Relaxed structures: Sc3Ir2Cu

In Sc3Ir2Cu, a fraction x of the Ir atoms was replaced by Rh. Every composition used one cell of 12 atoms with 4 of these sites, and the atoms and the lattice relaxed.

Sc3Ir2Cu (P2/m), relaxed in r2SCAN (VASP):
{"group": "P2/m", "cell": {"a": 4.602, "b": 3.167, "c": 7.283, "beta": 108.37}, "sites": [["Cu", "1e", 0.5, 0.5, 0], ["Ir", "2n", 0.1654, 0.5, 0.3312], ["Sc", "1a", 0, 0, 0], ["Sc", "2m", 0.3318, 0, 0.6636]]}

Sc3Ir2Cu (P2/m), relaxed in PBEsol (Quantum ESPRESSO):
{"group": "P2/m", "cell": {"a": 4.562, "b": 3.13, "c": 7.215, "beta": 108.33}, "sites": [["Cu", "1e", 0.5, 0.5, 0], ["Ir", "2n", 0.1659, 0.5, 0.3321], ["Sc", "1a", 0, 0, 0], ["Sc", "2m", 0.332, 0, 0.6641]]}

Sc6Ir3RhCu2 (Cm), relaxed in PBEsol (Quantum ESPRESSO):
{"group": "Cm", "cell": {"a": 9.116, "b": 6.272, "c": 7.215, "beta": 108.51}, "sites": [["Cu", "2a", 0.0001, 0, 0.9995], ["Cu", "2a", 0.4997, 0, 0.0003], ["Ir", "2a", 0.1669, 0.5, 0.6676], ["Ir", "2a", 0.167, 0, 0.6682], ["Ir", "2a", 0.3329, 0, 0.3314], ["Rh", "2a", 0.3335, 0.5, 0.3336], ["Sc", "4b", 0.084, 0.2499, 0.3361], ["Sc", "4b", 0.2499, 0.2497, 0.9997], ["Sc", "4b", 0.416, 0.25, 0.6639]]}

Sc3IrRhCu (C2/m), relaxed in PBEsol (Quantum ESPRESSO):
{"group": "C2/m", "cell": {"a": 9.109, "b": 6.283, "c": 7.208, "beta": 108.49}, "sites": [["Cu", "2a", 0, 0, 0], ["Cu", "2b", 0, 0.5, 0], ["Ir", "4i", 0.1671, 0.5, 0.6683], ["Rh", "4i", 0.1669, 0, 0.6668], ["Sc", "4e", 0.25, 0.25, 0], ["Sc", "8j", 0.0841, 0.25, 0.3363]]}

Sc6IrRh3Cu2 (Cm), relaxed in PBEsol (Quantum ESPRESSO):
{"group": "Cm", "cell": {"a": 9.102, "b": 6.293, "c": 7.202, "beta": 108.52}, "sites": [["Cu", "2a", 0.0001, 0.5, 0.0003], ["Cu", "2a", 0.5, 0.5, 0.0008], ["Ir", "2a", 0.1671, 0.5, 0.6681], ["Rh", "2a", 0.1666, 0, 0.6661], ["Rh", "2a", 0.3329, 0.5, 0.3323], ["Rh", "2a", 0.3335, 0, 0.3331], ["Sc", "4b", 0.0841, 0.2501, 0.3364], ["Sc", "4b", 0.2498, 0.2504, 0.9994], ["Sc", "4b", 0.4161, 0.2501, 0.6639]]}

Sc3Rh2Cu (P2/m), relaxed in r2SCAN (VASP):
{"group": "P2/m", "cell": {"a": 4.591, "b": 3.185, "c": 7.26, "beta": 108.28}, "sites": [["Cu", "1e", 0.5, 0.5, 0], ["Rh", "2n", 0.1666, 0.5, 0.3328], ["Sc", "1a", 0, 0, 0], ["Sc", "2m", 0.3317, 0, 0.6637]]}

Sc3Rh2Cu (P2/m), relaxed in PBEsol (Quantum ESPRESSO):
{"group": "P2/m", "cell": {"a": 4.548, "b": 3.151, "c": 7.188, "beta": 108.29}, "sites": [["Cu", "1e", 0.5, 0.5, 0], ["Rh", "2n", 0.1669, 0.5, 0.3332], ["Sc", "1a", 0, 0, 0], ["Sc", "2m", 0.3317, 0, 0.6638]]}
